Tetragonal Sr2ZnSe2F2 from first principles

This crystal was derived from Sr2ZnTe2F2 (P-4m2) by replacing Te by Se.

How was it computed?
HSE06: hybrid DFT (our DFT code), gave the structure
G0W0@r2SCAN: many-body GW (VASP), at the HSE06 geometry
r2SCAN: meta-GGA DFT (our DFT code), relaxed for itself

Computing times, on virtual CPUs of a shared AMD EPYC server
Method | k-points | One run
HSE06 (our DFT code) | 6×6×3 | 90 s on 2 CPUs
r2SCAN (our DFT code) | 6×6×3 | 35 s on 1 CPU
SCAN (VASP) | 6×6×3 | not given
mBEEF (VASP) | 6×6×3 | not given
RS-DDH (VASP) | 4×4×2 | not given
G0W0@r2SCAN (VASP) | 4×4×2 | not given
evGW@r2SCAN (VASP) | 3×3×1 | not given
G0W0+BSE (VASP) | 7×7×3 | not given
One run is the wall time to compute the 7-atom cell from scratch, at fixed geometry with those k-points, plus any analysis of its bands, orbitals and charges, which differs between methods. One run of RS-DDH (VASP) leaves out the run for its permittivity. The time of a method with +BSE in its name includes its semilocal bands and screening, but not the run whose gap it borrows.

The G0W0@r2SCAN gap is rough, as its basis and k-mesh aren't fully converged.

Where are the atoms?
The crystal is tetragonal (P-4m2). Its primitive cell in extended XYZ format, in Å:
7
Lattice="0 0 4.0323 -4.0323 0 0 0 -9.0306 0" pbc="T T T"
F -2.016 -4.515 2.016
F 0 -4.515 0
Zn 0 0 0
Sr -2.016 -3.083 0
Sr 0 -5.948 2.016
Se -2.016 -7.536 0
Se 0 -1.495 2.016

Sr has 4 F at 2.47 Å; Zn has 4 Se at 2.51 Å.

What does the calculation predict?
Method | Band gap (eV) | Formation energy (eV/atom) | Volume per atom (Å³) | Harmonic-mean electron mass (m_e)
HSE06 | 3.10 | −2.606 | 20.98 | n/a
G0W0@r2SCAN | 3.79 | n/a | n/a | n/a
r2SCAN | 2.63 | −2.717 | 20.75 | 0.288

In HSE06 the gap is direct. evGW@r2SCAN tends to overestimate gaps. The self-consistent evGW@r2SCAN in the program VASP gives a band gap of 4.23 eV. Excitons were added by the Bethe-Salpeter equation (G0W0+BSE, in VASP), on r2SCAN bands moved rigidly to the gap of G0W0@r2SCAN. The equation's k-mesh and limited bands can put its refractive index 5% off, or 10% near the absorption edge. Too narrow a borrowed gap puts the excitons too low by as much, and an index too high. In G0W0+BSE, the mean refractive index at 589 nm is 2.24.

What is known of its stability?
At 0 K, HSE06 finds no imaginary vibration at the zone centre.